Relaxed structures: MoNi2Si2

In MoNi2Si2, one Si atom in 12 was replaced by Zn, As or Sb. All runs used one cell of 30 atoms, in which the atoms and the lattice relaxed.

MoNi2Si2 (P4/mbm), relaxed in HSE06:
{"group": "P4/mbm", "cell": {"a": 6.697, "c": 2.619}, "sites": [["Mo", "2a", 0, 0, 0], ["Ni", "4h", 0.1432, 0.6432, 0.5], ["Si", "4g", 0.1493, 0.3507, 0]]}

MoNi2Si2 (P4/mbm), relaxed in HISS:
{"group": "P4/mbm", "cell": {"a": 6.663, "c": 2.603}, "sites": [["Mo", "2a", 0, 0, 0], ["Ni", "4h", 0.1429, 0.6429, 0.5], ["Si", "4g", 0.1492, 0.3508, 0]]}

Zn substituting for Si in MoNi2Si2 (P4/mbm), 1 in 12, relaxed in r2SCAN:
{"group": "Amm2", "cell": {"a": 7.815, "b": 9.57, "c": 9.543}, "sites": [["Mo", "4d", 0, 0.2428, 0.2475], ["Mo", "8f", 0.3322, 0.2499, 0.7509], ["Ni", "2b", 0.5, 0, 0.3561], ["Ni", "2b", 0.5, 0, 0.6448], ["Ni", "4c", 0.1675, 0, 0.3564], ["Ni", "4c", 0.1731, 0, 0.6388], ["Ni", "4e", 0.5, 0.142, 0.0002], ["Ni", "8f", 0.1726, 0.1485, 0.0032], ["Si", "2a", 0, 0, 0.1445], ["Si", "4c", 0.3281, 0, 0.8507], ["Si", "4c", 0.3318, 0, 0.1497], ["Si", "4d", 0, 0.1492, 0.501], ["Si", "8f", 0.3344, 0.1497, 0.4997], ["Zn", "2a", 0, 0, 0.8506]]}

Zn substituting for Si in MoNi2Si2 (P4/mbm), 1 in 12, relaxed in PBEsol:
{"group": "Amm2", "cell": {"a": 7.807, "b": 9.556, "c": 9.52}, "sites": [["Mo", "4d", 0, 0.2432, 0.2477], ["Mo", "8f", 0.3322, 0.25, 0.7508], ["Ni", "2b", 0.5, 0, 0.3556], ["Ni", "2b", 0.5, 0, 0.6455], ["Ni", "4c", 0.1673, 0, 0.3559], ["Ni", "4c", 0.1729, 0, 0.6394], ["Ni", "4e", 0.5, 0.1424, 0], ["Ni", "8f", 0.1725, 0.149, 0.0031], ["Si", "2a", 0, 0, 0.1445], ["Si", "4c", 0.3277, 0, 0.8507], ["Si", "4c", 0.332, 0, 0.1497], ["Si", "4d", 0, 0.1492, 0.501], ["Si", "8f", 0.3345, 0.1497, 0.4997], ["Zn", "2a", 0, 0, 0.8508]]}

Zn substituting for Si in MoNi2Si2 (P4/mbm), 1 in 12, relaxed in HSE06:
{"group": "Amm2", "cell": {"a": 7.855, "b": 9.513, "c": 9.498}, "sites": [["Mo", "4d", 0, 0.242, 0.2472], ["Mo", "8f", 0.332, 0.25, 0.2511], ["Ni", "2b", 0.5, 0, 0.3563], ["Ni", "2b", 0.5, 0, 0.6448], ["Ni", "4c", 0.1682, 0, 0.3566], ["Ni", "4c", 0.1734, 0, 0.638], ["Ni", "4e", 0.5, 0.1419, 0.0004], ["Ni", "8f", 0.173, 0.1488, 0.0035], ["Si", "2a", 0, 0, 0.1439], ["Si", "4c", 0.3279, 0, 0.8507], ["Si", "4c", 0.3315, 0, 0.1496], ["Si", "4d", 0, 0.1492, 0.501], ["Si", "8f", 0.3343, 0.1499, 0.4998], ["Zn", "2a", 0, 0, 0.8504]]}

As substituting for Si in MoNi2Si2 (P4/mbm), 1 in 12, relaxed in r2SCAN:
{"group": "Amm2", "cell": {"a": 7.887, "b": 9.526, "c": 9.554}, "sites": [["As", "2a", 0, 0, 0.8485], ["Mo", "4d", 0, 0.2497, 0.2499], ["Mo", "8f", 0.3336, 0.2495, 0.7502], ["Ni", "2b", 0.5, 0, 0.3568], ["Ni", "2b", 0.5, 0, 0.6413], ["Ni", "4c", 0.1674, 0, 0.3574], ["Ni", "4c", 0.1713, 0, 0.6384], ["Ni", "4e", 0.5, 0.1433, 0.0013], ["Ni", "8f", 0.1693, 0.1436, 0.0023], ["Si", "2a", 0, 0, 0.1527], ["Si", "4c", 0.3338, 0, 0.1505], ["Si", "4c", 0.3395, 0, 0.8501], ["Si", "4d", 0, 0.1492, 0.4995], ["Si", "8f", 0.3342, 0.15, 0.4991]]}

As substituting for Si in MoNi2Si2 (P4/mbm), 1 in 12, relaxed in PBEsol:
{"group": "Amm2", "cell": {"a": 7.88, "b": 9.506, "c": 9.535}, "sites": [["As", "2a", 0, 0, 0.8482], ["Mo", "4d", 0, 0.2499, 0.25], ["Mo", "8f", 0.3334, 0.2495, 0.7502], ["Ni", "2b", 0.5, 0, 0.3564], ["Ni", "2b", 0.5, 0, 0.6417], ["Ni", "4c", 0.1673, 0, 0.3571], ["Ni", "4c", 0.1712, 0, 0.6388], ["Ni", "4e", 0.5, 0.1435, 0.0013], ["Ni", "8f", 0.1692, 0.1441, 0.0023], ["Si", "2a", 0, 0, 0.1526], ["Si", "4c", 0.3338, 0, 0.1508], ["Si", "4c", 0.3389, 0, 0.8498], ["Si", "4d", 0, 0.1495, 0.4996], ["Si", "8f", 0.3343, 0.1502, 0.4991]]}

As substituting for Si in MoNi2Si2 (P4/mbm), 1 in 12, relaxed in HSE06:
{"group": "Amm2", "cell": {"a": 7.909, "b": 9.475, "c": 9.497}, "sites": [["As", "2a", 0, 0, 0.8497], ["Mo", "4d", 0, 0.2497, 0.7502], ["Mo", "8f", 0.3335, 0.2496, 0.7501], ["Ni", "2b", 0.5, 0, 0.3568], ["Ni", "2b", 0.5, 0, 0.6414], ["Ni", "4c", 0.1673, 0, 0.3571], ["Ni", "4c", 0.1706, 0, 0.6392], ["Ni", "4e", 0.5, 0.1434, 0.001], ["Ni", "8f", 0.1688, 0.1435, 0.002], ["Si", "2a", 0, 0, 0.1525], ["Si", "4c", 0.334, 0, 0.15], ["Si", "4c", 0.3392, 0, 0.8504], ["Si", "4d", 0, 0.1489, 0.4995], ["Si", "8f", 0.334, 0.1496, 0.4991]]}

Sb substituting for Si in MoNi2Si2 (P4/mbm), 1 in 12, relaxed in r2SCAN:
{"group": "Amm2", "cell": {"a": 7.939, "b": 9.597, "c": 9.596}, "sites": [["Mo", "4d", 0, 0.2425, 0.2472], ["Mo", "8f", 0.3346, 0.2493, 0.7509], ["Ni", "2b", 0.5, 0, 0.3568], ["Ni", "2b", 0.5, 0, 0.6411], ["Ni", "4c", 0.1688, 0, 0.3571], ["Ni", "4c", 0.1753, 0, 0.6326], ["Ni", "4e", 0.5, 0.1428, 0.0028], ["Ni", "8f", 0.175, 0.1471, 0.0059], ["Sb", "2a", 0, 0, 0.8478], ["Si", "2a", 0, 0, 0.1516], ["Si", "4c", 0.3341, 0, 0.1521], ["Si", "4c", 0.3442, 0, 0.8506], ["Si", "4d", 0, 0.1487, 0.4986], ["Si", "8f", 0.336, 0.1499, 0.4984]]}

Sb substituting for Si in MoNi2Si2 (P4/mbm), 1 in 12, relaxed in PBEsol:
{"group": "Amm2", "cell": {"a": 7.932, "b": 9.579, "c": 9.574}, "sites": [["Mo", "4d", 0, 0.2427, 0.2473], ["Mo", "8f", 0.3345, 0.2493, 0.7508], ["Ni", "2b", 0.5, 0, 0.3563], ["Ni", "2b", 0.5, 0, 0.6413], ["Ni", "4c", 0.1685, 0, 0.3568], ["Ni", "4c", 0.1757, 0, 0.633], ["Ni", "4e", 0.5, 0.1431, 0.0026], ["Ni", "8f", 0.1752, 0.1475, 0.006], ["Sb", "2a", 0, 0, 0.8478], ["Si", "2a", 0, 0, 0.1517], ["Si", "4c", 0.3341, 0, 0.1523], ["Si", "4c", 0.3437, 0, 0.8502], ["Si", "4d", 0, 0.1491, 0.4989], ["Si", "8f", 0.336, 0.1501, 0.4983]]}

Sb substituting for Si in MoNi2Si2 (P4/mbm), 1 in 12, relaxed in HSE06:
{"group": "Amm2", "cell": {"a": 7.959, "b": 9.545, "c": 9.543}, "sites": [["Mo", "4d", 0, 0.243, 0.2474], ["Mo", "8f", 0.3347, 0.2494, 0.7508], ["Ni", "2b", 0.5, 0, 0.3569], ["Ni", "2b", 0.5, 0, 0.6413], ["Ni", "4c", 0.169, 0, 0.3568], ["Ni", "4c", 0.1745, 0, 0.6331], ["Ni", "4e", 0.5, 0.1428, 0.0024], ["Ni", "8f", 0.1745, 0.1472, 0.0057], ["Sb", "2a", 0, 0, 0.8487], ["Si", "2a", 0, 0, 0.1518], ["Si", "4c", 0.3343, 0, 0.1517], ["Si", "4c", 0.344, 0, 0.851], ["Si", "4d", 0, 0.1483, 0.4985], ["Si", "8f", 0.3358, 0.1496, 0.4985]]}

Sb substituting for Si in MoNi2Si2 (P4/mbm), 1 in 12, relaxed in HISS:
{"group": "Amm2", "cell": {"a": 7.912, "b": 9.497, "c": 9.494}, "sites": [["Mo", "4d", 0, 0.2431, 0.2473], ["Mo", "8f", 0.3353, 0.2494, 0.7508], ["Ni", "2b", 0.5, 0, 0.3574], ["Ni", "2b", 0.5, 0, 0.6411], ["Ni", "4c", 0.169, 0, 0.3572], ["Ni", "4c", 0.1739, 0, 0.6333], ["Ni", "4e", 0.5, 0.1426, 0.0024], ["Ni", "8f", 0.1743, 0.1467, 0.0053], ["Sb", "2a", 0, 0, 0.8487], ["Si", "2a", 0, 0, 0.1518], ["Si", "4c", 0.3342, 0, 0.1516], ["Si", "4c", 0.344, 0, 0.8511], ["Si", "4d", 0, 0.1483, 0.4983], ["Si", "8f", 0.3355, 0.1495, 0.4986]]}
